Trigonal Fe2CoPd from first principles

Fe2CoPd was built from Fe2CoNi (R-3m; itself made from Ni by substitution) by replacing Ni by Pd.

We optimised the atoms and lattice with plane-wave PBEsol in VASP, keeping the symmetry. For comparison we relaxed it with the machine-learned potential PET-OMat-S.

Computing times, on virtual CPUs of a shared server
Method | k-points | One run
PBEsol (VASP) | 17×17×17 | 3.3 min on 8 CPUs
PET-OMat-S | n/a | under 1 s on 1 CPU
One run is the wall time to compute the 4-atom cell from scratch, at fixed geometry with those k-points, plus any analysis of its bands, orbitals and charges, which differs between methods.

The density of states is a broadened average over interpolated bands, and can be 20% or more from the value at the Fermi level itself. The Fermi velocity is from interpolated bands, which at times puts it 10 to 20% too low. Bulk Fe2CoPd was computed with parallel spins. At its relaxed geometry under PBEsol, one antiparallel start ends about 140 meV per magnetic atom higher, and no other order was tried.

data_Fe2CoPd
_symmetry_space_group_name_H-M 'R-3m'
_symmetry_Int_Tables_number 166
_cell_length_a 2.609
_cell_length_b 2.609
_cell_length_c 24.692
_cell_angle_alpha 90
_cell_angle_beta 90
_cell_angle_gamma 120
loop_
_atom_site_label
_atom_site_fract_x
_atom_site_fract_y
_atom_site_fract_z
Fe1 0 0 0.2452
Co1 0 0 0.5
Pd1 0 0 0

Formation energy (eV/atom): PBEsol gives 0.100, PET-OMat-S gives 0.059
Spin moment per atom (μB): PBEsol gives 1.82
Volume per atom (Å³): PBEsol gives 12.13, PET-OMat-S gives 12.63
Bulk modulus (GPa): PET-OMat-S gives 167
Density of states at E_F (states/eV per atom): PBEsol gives 1.15
Mean Fermi velocity (10⁵ m/s): PBEsol gives 2.6

It has no band gap in PBEsol, and the states at the Fermi level are mainly Fe d and Co d.

At 0 K, PET-OMat-S finds no imaginary vibration in a supercell of 64 atoms. In PBEsol it is unstable against its elements.